Orthorhombic PbPtS2Se2 from first principles

This crystal was modelled from SnPtS2Se2 (Imm2; itself made from SnS2 by substitution) by replacing Sn by Pb.

How was it computed?
We optimised the atoms and lattice with plane-wave r2SCAN in our DFT code, keeping the symmetry. For comparison we relaxed it with PBEsol (our DFT code) and the machine-learned potential PET-OMat-S.

Computing times, on virtual CPUs of a shared AMD EPYC server
Method | k-points | One run
r2SCAN (our DFT code) | 6×6×6 | 3.2 min on 1 CPU
PBEsol (our DFT code) | 6×6×6 | 2.4 min on 1 CPU
HLE17 (VASP) | 6×6×6 | not given
HSE06 (our DFT code) | 6×6×6 | 3.4 min on 12 CPUs
PET-OMat-S | n/a | under 1 s on 1 CPU
One run is the wall time to compute the 12-atom cell from scratch, at fixed geometry with those k-points, plus any analysis of its bands, orbitals and charges, which differs between methods.

The formation energy's elemental references include the S8 molecule. The density of states is a broadened average over interpolated bands, and can be 20% or more from the value at the Fermi level itself.

Where are the atoms?
data_PbPtS2Se2
_symmetry_space_group_name_H-M 'Imm2'
_symmetry_Int_Tables_number 44
_cell_length_a 7.326
_cell_length_b 7.874
_cell_length_c 10.642
_cell_angle_alpha 90
_cell_angle_beta 90
_cell_angle_gamma 90
loop_
_atom_site_label
_atom_site_fract_x
_atom_site_fract_y
_atom_site_fract_z
S1 0 0.203 0.6293
S2 0.2433 0 0.8547
Se1 0.268 0 0.392
Se2 0 0.286 0.1186
Pb1 0 0.2551 0.3784
Pt1 0.246 0 0.627

What does the calculation predict?
Property | r2SCAN | PBEsol | PET-OMat-S
Formation energy (eV/atom) | −0.298 | −0.226 | −0.206
Volume per atom (Å³) | 25.58 | 25.01 | 26.51
Bulk modulus (GPa) | n/a | 32 | 29
Density of states within 0.4 eV of E_F (states/eV per atom) | 0.13 | 0.21 | n/a
Shear modulus (GPa) | n/a | 18 | 16
Debye temperature from elasticity (K) | n/a | 182 | 172
Highest phonon at Γ (cm⁻¹) | n/a | 314 | 306

It has no band gap in r2SCAN, and the states at the Fermi level are mainly Se p and S p.

What is known of its stability?
At 0 K, PBEsol finds no imaginary vibration at the zone centre.